Orthorhombic BaSrMgZnN from first principles

This crystal was derived from Ba2CoZnN (P4/mmm) by replacing Co by Mg, then making a 2 + 2 superlattice of Ba and Sr (100) planes (on the ordered crystal's own axes).

r2SCAN: meta-GGA DFT (our DFT code), gave the structure
HSE06: hybrid DFT (our DFT code), relaxed for itself
PBEsol: plane-wave DFT (our DFT code), relaxed for itself
PET-MAD-S 1.6: machine-learned potential, relaxed for itself

Computing times, on virtual CPUs of a shared AMD EPYC server
Method | k-points | One run
r2SCAN (our DFT code) | 8×6×3 | 2 min on 1 CPU
PBEsol (our DFT code) | 8×6×3 | 95 s on 1 CPU
HSE06 (our DFT code) | 8×6×3 | 1.9 min on 6 CPUs
HSE12 (our DFT code) | 8×6×3 | 1.9 min on 6 CPUs
PET-MAD-S 1.6 | n/a | under 1 s on 1 CPU
One run is the wall time to compute the 10-atom cell from scratch, at fixed geometry with those k-points, plus any analysis of its bands, orbitals and charges, which differs between methods.

HSE06 tends to make a metal's bands too wide and its moments too large, so a GGA is often nearer to measurement. The density of states is a broadened average over interpolated bands, and can be 20% or more from the value at the Fermi level itself. The k-mesh alone can make changes of about 3% in the density of states, so its trend here is hardly resolved.

The crystal is orthorhombic (Pmm2). Its primitive cell in POSCAR format:
BaSrMgZnN
1.0
0 -4.1348 0
-5.5978 0 0
0 0 -11.149
N Mg Zn Sr Ba
2 2 2 2 2
Direct
0.5 0 0.9911
0.5 0 0.5147
0 0 0.9909
0 0 0.5171
0 0.5 0.754
0 0.5 0.238
0.5 0.5 0.9943
0.5 0 0.7526
0.5 0.5 0.4982
0.5 0 0.2491

Formation energy (eV/atom): r2SCAN gives −0.339, HSE06 gives −0.236, PBEsol gives −0.315, PET-MAD-S 1.6 gives −0.403
Volume per atom (Å³): r2SCAN gives 25.81, HSE06 gives 25.99, PBEsol gives 24.87, PET-MAD-S 1.6 gives 25.88
Bulk modulus (GPa): PET-MAD-S 1.6 gives 40
Density of states within 0.4 eV of E_F (states/eV per atom): r2SCAN gives 0.62, HSE06 gives 0.55, PBEsol gives 0.63

It has no band gap in r2SCAN. It has none in HSE06 or HSE12 either. Local-orbital PBEsol in the program CP2K has no result, as it failed a test of convergence.

At 0 K, PBEsol finds no imaginary vibration at the zone centre, though PET-MAD-S 1.6 finds it unstable, with imaginary vibration in a supercell of 80 atoms (down to 48i cm⁻¹).